Relaxed structures: Zr3Ti2NbN6

In Zr3Ti2NbN6, one Nb atom in 4 was replaced by V or Sb. All runs used one cell of 48 atoms, in which the atoms and the lattice relaxed.

Zr3Ti2NbN6 (P3m1), relaxed in PBEsol:
{"group": "P3m1", "cell": {"a": 3.12, "c": 15.292}, "sites": [["N", "1a", 0, 0, 0.4081], ["N", "1a", 0, 0, 0.9139], ["N", "1b", "1/3", "2/3", 0.0901], ["N", "1b", "1/3", "2/3", 0.584], ["N", "1c", "2/3", "1/3", 0.2421], ["N", "1c", "2/3", "1/3", 0.7609], ["Nb", "1b", "1/3", "2/3", 0.3254], ["Ti", "1a", 0, 0, 0.1678], ["Ti", "1b", "1/3", "2/3", 0.8372], ["Zr", "1a", 0, 0, 0.6727], ["Zr", "1c", "2/3", "1/3", 0.0014], ["Zr", "1c", "2/3", "1/3", 0.4964]]}

Zr3Ti2NbN6 (P3m1), relaxed in HSE06:
{"group": "P3m1", "cell": {"a": 3.123, "c": 15.316}, "sites": [["N", "1a", 0, 0, 0.239], ["N", "1a", 0, 0, 0.759], ["N", "1b", "1/3", "2/3", 0.0863], ["N", "1b", "1/3", "2/3", 0.591], ["N", "1c", "2/3", "1/3", 0.4162], ["N", "1c", "2/3", "1/3", 0.91], ["Nb", "1c", "2/3", "1/3", 0.6748], ["Ti", "1b", "1/3", "2/3", 0.8311], ["Ti", "1c", "2/3", "1/3", 0.1626], ["Zr", "1a", 0, 0, 0.5037], ["Zr", "1a", 0, 0, 0.9989], ["Zr", "1b", "1/3", "2/3", 0.3275]]}

V substituting for Nb in Zr3Ti2NbN6 (P3m1), 1 in 4, spin-polarized, relaxed in r2SCAN (doubtful: the cells may differ in a second way, such as a distortion that only some of them made, so their differences needn't come from the stated change):
{"group": "P3m1", "cell": {"a": 6.278, "c": 15.37}, "sites": [["N", "1a", 0, 0, 0.0899], ["N", "1a", 0, 0, 0.5826], ["N", "1b", "1/3", "2/3", 0.4139], ["N", "1b", "1/3", "2/3", 0.9138], ["N", "1c", "2/3", "1/3", 0.2464], ["N", "1c", "2/3", "1/3", 0.7603], ["N", "3d", 0.162, 0.324, 0.2433], ["N", "3d", 0.1667, 0.3334, 0.7604], ["N", "3d", 0.333, 0.1665, 0.9144], ["N", "3d", 0.3332, 0.1666, 0.4057], ["N", "3d", 0.5001, 0.0001, 0.5828], ["N", "3d", 0.5009, 0.0019, 0.0909], ["Nb", "3d", 0.0212, 0.5106, 0.3249], ["Ti", "1a", 0, 0, 0.8368], ["Ti", "1b", "1/3", "2/3", 0.1652], ["Ti", "3d", 0.3304, 0.1652, 0.1686], ["Ti", "3d", 0.5001, 0.0002, 0.8369], ["V", "1a", 0, 0, 0.3286], ["Zr", "1b", "1/3", "2/3", 0.6718], ["Zr", "1c", "2/3", "1/3", 0.002], ["Zr", "1c", "2/3", "1/3", 0.4958], ["Zr", "3d", 0.1662, 0.3323, 0.4955], ["Zr", "3d", 0.1674, 0.3347, 0.0018], ["Zr", "3d", 0.3337, 0.1669, 0.6723]]}

V substituting for Nb in Zr3Ti2NbN6 (P3m1), 1 in 4, spin-polarized, relaxed in PBEsol (doubtful: the cells may differ in a second way, such as a distortion that only some of them made, so their differences needn't come from the stated change):
{"group": "P3m1", "cell": {"a": 6.229, "c": 15.239}, "sites": [["N", "1a", 0, 0, 0.0905], ["N", "1a", 0, 0, 0.5828], ["N", "1b", "1/3", "2/3", 0.411], ["N", "1b", "1/3", "2/3", 0.9139], ["N", "1c", "2/3", "1/3", 0.2456], ["N", "1c", "2/3", "1/3", 0.7605], ["N", "3d", 0.1616, 0.3231, 0.2444], ["N", "3d", 0.1668, 0.3336, 0.7606], ["N", "3d", 0.3308, 0.1654, 0.4043], ["N", "3d", 0.3335, 0.1667, 0.9143], ["N", "3d", 0.5002, 0.0005, 0.5826], ["N", "3d", 0.5003, 0.0005, 0.0916], ["Nb", "3d", 0.0139, 0.5069, 0.3247], ["Ti", "1a", 0, 0, 0.8369], ["Ti", "1b", "1/3", "2/3", 0.1661], ["Ti", "3d", 0.328, 0.164, 0.1697], ["Ti", "3d", 0.5002, 0.0004, 0.8371], ["V", "1a", 0, 0, 0.3296], ["Zr", "1b", "1/3", "2/3", 0.6717], ["Zr", "1c", "2/3", "1/3", 0.0028], ["Zr", "1c", "2/3", "1/3", 0.4947], ["Zr", "3d", 0.1657, 0.3314, 0.4947], ["Zr", "3d", 0.167, 0.3341, 0.002], ["Zr", "3d", 0.3334, 0.1667, 0.672]]}

V substituting for Nb in Zr3Ti2NbN6 (P3m1), 1 in 4, spin-polarized, relaxed in HSE06 (doubtful: the cells may differ in a second way, such as a distortion that only some of them made, so their differences needn't come from the stated change):
{"group": "P3m1", "cell": {"a": 6.241, "c": 15.306}, "sites": [["N", "1a", 0, 0, 0.0904], ["N", "1a", 0, 0, 0.5822], ["N", "1b", "1/3", "2/3", 0.4147], ["N", "1b", "1/3", "2/3", 0.9132], ["N", "1c", "2/3", "1/3", 0.2462], ["N", "1c", "2/3", "1/3", 0.7608], ["N", "3d", 0.0004, 0.5002, 0.5827], ["N", "3d", 0.1629, 0.3259, 0.2424], ["N", "3d", 0.1667, 0.3334, 0.761], ["N", "3d", 0.3326, 0.1663, 0.9138], ["N", "3d", 0.3356, 0.1678, 0.4064], ["N", "3d", 0.5017, 0.0034, 0.0913], ["Nb", "3d", 0.0235, 0.5118, 0.3252], ["Ti", "1a", 0, 0, 0.8369], ["Ti", "1b", "1/3", "2/3", 0.1653], ["Ti", "3d", 0.3309, 0.1654, 0.1683], ["Ti", "3d", 0.5001, 0.0002, 0.8369], ["V", "1a", 0, 0, 0.3279], ["Zr", "1b", "1/3", "2/3", 0.6715], ["Zr", "1c", "2/3", "1/3", 0.0014], ["Zr", "1c", "2/3", "1/3", 0.4968], ["Zr", "3d", 0.1664, 0.3329, 0.4957], ["Zr", "3d", 0.1675, 0.3349, 0.0018], ["Zr", "3d", 0.334, 0.167, 0.6723]]}

Sb substituting for Nb in Zr3Ti2NbN6 (P3m1), 1 in 4, relaxed in r2SCAN (doubtful: the cells may differ in a second way, such as a distortion that only some of them made, so their differences needn't come from the stated change):
{"group": "P3m1", "cell": {"a": 6.323, "c": 15.444}, "sites": [["N", "1a", 0, 0, 0.0893], ["N", "1a", 0, 0, 0.5852], ["N", "1b", "1/3", "2/3", 0.4064], ["N", "1b", "1/3", "2/3", 0.9138], ["N", "1c", "2/3", "1/3", 0.2364], ["N", "1c", "2/3", "1/3", 0.7612], ["N", "3d", 0.0015, 0.5007, 0.5865], ["N", "3d", 0.0026, 0.5013, 0.0879], ["N", "3d", 0.1665, 0.3329, 0.7606], ["N", "3d", 0.1702, 0.3403, 0.2442], ["N", "3d", 0.3263, 0.1632, 0.412], ["N", "3d", 0.3327, 0.1664, 0.9137], ["Nb", "3d", 0.513, 0.0259, 0.3286], ["Sb", "1a", 0, 0, 0.319], ["Ti", "1a", 0, 0, 0.8358], ["Ti", "1b", "1/3", "2/3", 0.1641], ["Ti", "3d", 0.0007, 0.5004, 0.8365], ["Ti", "3d", 0.3457, 0.1728, 0.1614], ["Zr", "1b", "1/3", "2/3", 0.6741], ["Zr", "1c", "2/3", "1/3", 0.0011], ["Zr", "1c", "2/3", "1/3", 0.4997], ["Zr", "3d", 0.167, 0.334, 0.0005], ["Zr", "3d", 0.1678, 0.3356, 0.4987], ["Zr", "3d", 0.334, 0.167, 0.6739]]}

Sb substituting for Nb in Zr3Ti2NbN6 (P3m1), 1 in 4, relaxed in PBEsol (doubtful: the cells may differ in a second way, such as a distortion that only some of them made, so their differences needn't come from the stated change):
{"group": "P3m1", "cell": {"a": 6.283, "c": 15.304}, "sites": [["N", "1a", 0, 0, 0.0898], ["N", "1a", 0, 0, 0.5852], ["N", "1b", "1/3", "2/3", 0.405], ["N", "1b", "1/3", "2/3", 0.9138], ["N", "1c", "2/3", "1/3", 0.2388], ["N", "1c", "2/3", "1/3", 0.7614], ["N", "3d", 0.0003, 0.5002, 0.5864], ["N", "3d", 0.0016, 0.5008, 0.0882], ["N", "3d", 0.1665, 0.333, 0.7608], ["N", "3d", 0.1704, 0.3408, 0.2435], ["N", "3d", 0.3287, 0.1643, 0.4108], ["N", "3d", 0.3328, 0.1664, 0.9137], ["Nb", "3d", 0.5085, 0.017, 0.3275], ["Sb", "1a", 0, 0, 0.3209], ["Ti", "1a", 0, 0, 0.8365], ["Ti", "1b", "1/3", "2/3", 0.1642], ["Ti", "3d", 0.0011, 0.5005, 0.8367], ["Ti", "3d", 0.3467, 0.1734, 0.1627], ["Zr", "1b", "1/3", "2/3", 0.6737], ["Zr", "1c", "2/3", "1/3", 0.0009], ["Zr", "1c", "2/3", "1/3", 0.4993], ["Zr", "3d", 0.1669, 0.3338, 0.0008], ["Zr", "3d", 0.1683, 0.3365, 0.4987], ["Zr", "3d", 0.3338, 0.1669, 0.6738]]}

Sb substituting for Nb in Zr3Ti2NbN6 (P3m1), 1 in 4, relaxed in HSE06 (doubtful: the cells may differ in a second way, such as a distortion that only some of them made, so their differences needn't come from the stated change):
{"group": "P3m1", "cell": {"a": 6.284, "c": 15.377}, "sites": [["N", "1a", 0, 0, 0.0899], ["N", "1a", 0, 0, 0.5849], ["N", "1b", "1/3", "2/3", 0.4065], ["N", "1b", "1/3", "2/3", 0.9133], ["N", "1c", "2/3", "1/3", 0.2355], ["N", "1c", "2/3", "1/3", 0.7617], ["N", "3d", 0.0021, 0.5011, 0.5866], ["N", "3d", 0.0035, 0.5018, 0.0883], ["N", "3d", 0.1665, 0.3329, 0.7611], ["N", "3d", 0.1705, 0.3409, 0.2439], ["N", "3d", 0.3275, 0.1638, 0.4122], ["N", "3d", 0.333, 0.1665, 0.9133], ["Nb", "3d", 0.5141, 0.0282, 0.3282], ["Sb", "1a", 0, 0, 0.3194], ["Ti", "1a", 0, 0, 0.8353], ["Ti", "1b", "1/3", "2/3", 0.1633], ["Ti", "3d", 0.0008, 0.5004, 0.8367], ["Ti", "3d", 0.3455, 0.1727, 0.1615], ["Zr", "1b", "1/3", "2/3", 0.6742], ["Zr", "1c", "2/3", "1/3", 0.0022], ["Zr", "1c", "2/3", "1/3", 0.5003], ["Zr", "3d", 0.1671, 0.3341, 0.0002], ["Zr", "3d", 0.1676, 0.3352, 0.4988], ["Zr", "3d", 0.3337, 0.1668, 0.6738]]}
